Relaxed structures: Sc2HfZr4Ti

One point defect at a time was put into Sc2HfZr4Ti: Ti-on-Sc antisite (next to 4 Hf and 8 Zr); Zr vacancy; He interstitial. The perfect cell has 32 atoms. Its lattice was held, and the atoms relaxed.

Sc2HfZr4Ti (P4/mmm), relaxed in r2SCAN:
{"group": "P4/mmm", "cell": {"a": 4.506, "c": 8.876}, "sites": [["Hf", "1b", 0, 0, 0.5], ["Sc", "1a", 0, 0, 0], ["Sc", "1d", 0.5, 0.5, 0.5], ["Ti", "1c", 0.5, 0.5, 0], ["Zr", "4i", 0, 0.5, 0.2457]]}

Sc2HfZr4Ti (P4/mmm), relaxed in PBEsol:
{"group": "P4/mmm", "cell": {"a": 4.432, "c": 8.75}, "sites": [["Hf", "1b", 0, 0, 0.5], ["Sc", "1a", 0, 0, 0], ["Sc", "1d", 0.5, 0.5, 0.5], ["Ti", "1c", 0.5, 0.5, 0], ["Zr", "4i", 0, 0.5, 0.2457]]}

A neutral Ti-on-Sc antisite (next to 4 Hf and 8 Zr) in Sc2HfZr4Ti (P4/mmm), 32-atom cell, relaxed in r2SCAN:
{"group": "I4/mmm", "cell": {"a": 9.013, "c": 17.752}, "sites": [["Hf", "8h", 0.2446, 0.2446, 0.5], ["Sc", "2a", 0, 0, 0], ["Sc", "4c", 0, 0.5, 0], ["Sc", "8f", 0.25, 0.25, 0.25], ["Ti", "2b", 0, 0, 0.5], ["Ti", "4d", 0, 0.5, 0.25], ["Ti", "4e", 0, 0, 0.2495], ["Zr", "16n", 0, 0.2449, 0.3746], ["Zr", "16n", 0, 0.2492, 0.127]]}

A neutral Ti-on-Sc antisite (next to 4 Hf and 8 Zr) in Sc2HfZr4Ti (P4/mmm), 32-atom cell, relaxed in PBEsol:
{"group": "I4/mmm", "cell": {"a": 8.864, "c": 17.5}, "sites": [["Hf", "8h", 0.2456, 0.2456, 0.5], ["Sc", "2a", 0, 0, 0], ["Sc", "4c", 0, 0.5, 0], ["Sc", "8f", 0.25, 0.25, 0.25], ["Ti", "2b", 0, 0, 0.5], ["Ti", "4d", 0, 0.5, 0.25], ["Ti", "4e", 0, 0, 0.2496], ["Zr", "16n", 0, 0.2455, 0.3745], ["Zr", "16n", 0, 0.2499, 0.1271]]}

A neutral Zr vacancy in Sc2HfZr4Ti (P4/mmm), 32-atom cell, relaxed in r2SCAN:
{"group": "Imm2", "cell": {"a": 9.013, "b": 9.013, "c": 17.752}, "sites": [["Hf", "4c", 0.2437, 0.5, 0.4979], ["Hf", "4c", 0.2445, 0.5, 0.0039], ["Sc", "4c", 0.2371, 0, 0.2541], ["Sc", "4c", 0.2493, 0, 0.75], ["Sc", "4d", 0, 0.2432, 0.4989], ["Sc", "4d", 0, 0.2483, 0.9995], ["Ti", "4d", 0, 0.2604, 0.7524], ["Ti", "4d", 0, 0.2679, 0.2447], ["Zr", "2a", 0, 0, 0.1216], ["Zr", "2a", 0, 0, 0.6278], ["Zr", "2a", 0, 0, 0.8747], ["Zr", "2b", 0, 0.5, 0.1252], ["Zr", "2b", 0, 0.5, 0.3725], ["Zr", "2b", 0, 0.5, 0.6295], ["Zr", "2b", 0, 0.5, 0.8718], ["Zr", "8e", 0.2433, 0.2444, 0.8719], ["Zr", "8e", 0.2491, 0.2477, 0.1284]]}

A neutral Zr vacancy in Sc2HfZr4Ti (P4/mmm), 32-atom cell, relaxed in PBEsol:
{"group": "Imm2", "cell": {"a": 8.864, "b": 8.864, "c": 17.5}, "sites": [["Hf", "4c", 0.2435, 0.5, 0.4982], ["Hf", "4c", 0.2436, 0.5, 0.0029], ["Sc", "4c", 0.2351, 0, 0.2545], ["Sc", "4c", 0.2478, 0, 0.7499], ["Sc", "4d", 0, 0.2421, 0.498], ["Sc", "4d", 0, 0.2475, 0.9997], ["Ti", "4d", 0, 0.2571, 0.7521], ["Ti", "4d", 0, 0.2664, 0.2451], ["Zr", "2a", 0, 0, 0.1226], ["Zr", "2a", 0, 0, 0.6286], ["Zr", "2a", 0, 0, 0.8737], ["Zr", "2b", 0, 0.5, 0.1256], ["Zr", "2b", 0, 0.5, 0.3723], ["Zr", "2b", 0, 0.5, 0.6298], ["Zr", "2b", 0, 0.5, 0.8718], ["Zr", "8e", 0.2449, 0.2461, 0.8727], ["Zr", "8e", 0.2498, 0.2522, 0.6278]]}

A neutral He interstitial in Sc2HfZr4Ti (P4/mmm), 32-atom cell, relaxed in r2SCAN:
33
Lattice="0 9.0126 0 -9.0126 0 0 4.5063 4.5063 8.8759" pbc="T T T"
Ti -6.665 2.168 0.103
Sc -4.486 4.486 0.11
Sc 0.038 4.472 0.096
Ti -2.168 6.665 0.103
Ti -6.776 6.775 0.089
Sc -8.897 8.897 0.055
Sc -4.472 8.974 0.097
He -1.136 1.137 1.11
Zr -4.504 2.204 2.249
Zr -2.204 4.504 2.249
Zr -6.721 4.466 2.335
Zr -4.466 6.721 2.336
Zr 0.01 6.712 2.253
Zr -6.711 9.002 2.254
Zr 0.175 2.314 2.386
Zr -2.314 8.837 2.387
Hf -4.483 4.483 4.543
Sc 2.281 6.731 4.549
Hf -0.004 9.017 4.519
Sc -2.21 11.223 4.517
Hf 0.077 4.446 4.557
Sc -2.23 6.701 4.563
Hf -4.446 8.935 4.556
Sc 2.312 11.243 4.562
Zr -2.212 4.444 6.827
Zr 2.3 4.494 6.772
Zr -4.497 6.712 6.772
Zr 0.035 6.747 6.829
Zr -2.216 8.983 6.762
Zr 2.266 8.981 6.828
Zr -4.442 11.225 6.827
Zr 0.028 11.228 6.761
Ti 2.131 6.881 8.867

A neutral He interstitial in Sc2HfZr4Ti (P4/mmm), 32-atom cell, relaxed in PBEsol:
33
Lattice="0 8.8644 0 -8.8644 0 0 4.4322 4.4322 8.7501" pbc="T T T"
Sc -8.746 8.745 0.049
Ti -6.57 2.158 0.103
Sc -4.418 4.417 0.107
Sc 0.037 4.398 0.097
Ti -6.636 6.636 0.098
Ti -2.157 6.57 0.103
Sc -4.398 8.827 0.096
He -1.125 1.126 1.083
Zr -4.426 2.173 2.231
Zr -2.173 4.426 2.231
Zr 0.019 6.601 2.236
Zr -6.601 8.845 2.236
Zr -6.607 4.407 2.279
Zr -4.407 6.607 2.279
Zr 0.174 2.284 2.357
Zr -2.284 8.691 2.356
Hf -4.39 4.39 4.473
Hf 0.061 4.391 4.497
Sc -2.193 6.584 4.502
Sc 2.242 6.623 4.481
Hf -4.391 8.804 4.497
Hf 0.014 8.85 4.464
Sc -2.173 11.037 4.463
Sc 2.28 11.057 4.502
Zr -2.169 4.373 6.715
Zr 2.263 4.414 6.683
Zr -4.414 6.601 6.683
Zr 0.025 6.631 6.712
Zr -2.182 8.825 6.684
Zr 2.233 8.84 6.712
Zr -4.372 11.033 6.715
Zr 0.039 11.047 6.684
Ti 2.097 6.767 8.721
